Relaxed structures: Ni7Zn3

In Ni7Zn3, the spins of the Ni atoms were started parallel, alternating in sign from one plane of Ni to the next, or absent. The atoms, the lattice and the sizes of the moments relaxed in each state.

Ni7Zn3 (C2/m), spins ferromagnetic, relaxed in PBEsol (our DFT code):
{"group": "C2/m", "cell": {"a": 12.715, "b": 3.584, "c": 4.968, "beta": 103.7}, "sites": [["Ni", "2a", 0, 0, 0], ["Ni", "4i", 0.0995, 0.5, 0.8009], ["Ni", "4i", 0.0998, 0.5, 0.3038], ["Ni", "4i", 0.2009, 0, 0.6006], ["Zn", "2c", 0, 0, 0.5], ["Zn", "4i", 0.197, 0, 0.1052]]}

Ni7Zn3 (C2/m), spins ferromagnetic, relaxed in r2SCAN (VASP) (doubtful):
{"group": "C2/m", "cell": {"a": 12.778, "b": 3.604, "c": 4.989, "beta": 104.04}, "sites": [["Ni", "2a", 0, 0, 0], ["Ni", "4i", 0.0993, 0.5, 0.8], ["Ni", "4i", 0.0995, 0.5, 0.3036], ["Ni", "4i", 0.201, 0, 0.6004], ["Zn", "2c", 0, 0, 0.5], ["Zn", "4i", 0.197, 0, 0.1052]]}

Ni7Zn3 (C2/m), no spin, relaxed in PBEsol (our DFT code):
{"group": "C2/m", "cell": {"a": 12.709, "b": 3.582, "c": 4.966, "beta": 103.58}, "sites": [["Ni", "2a", 0, 0, 0], ["Ni", "4i", 0.0995, 0.5, 0.8012], ["Ni", "4i", 0.1, 0.5, 0.3039], ["Ni", "4i", 0.201, 0, 0.6006], ["Zn", "2c", 0, 0, 0.5], ["Zn", "4i", 0.197, 0, 0.1051]]}

Ni7Zn3 (C2/m), no spin, relaxed in r2SCAN (VASP):
{"group": "C2/m", "cell": {"a": 12.757, "b": 3.603, "c": 4.979, "beta": 103.93}, "sites": [["Ni", "2a", 0, 0, 0], ["Ni", "4i", 0.0995, 0.5, 0.8011], ["Ni", "4i", 0.1, 0.5, 0.3038], ["Ni", "4i", 0.201, 0, 0.6008], ["Zn", "2c", 0, 0, 0.5], ["Zn", "4i", 0.1969, 0, 0.1054]]}
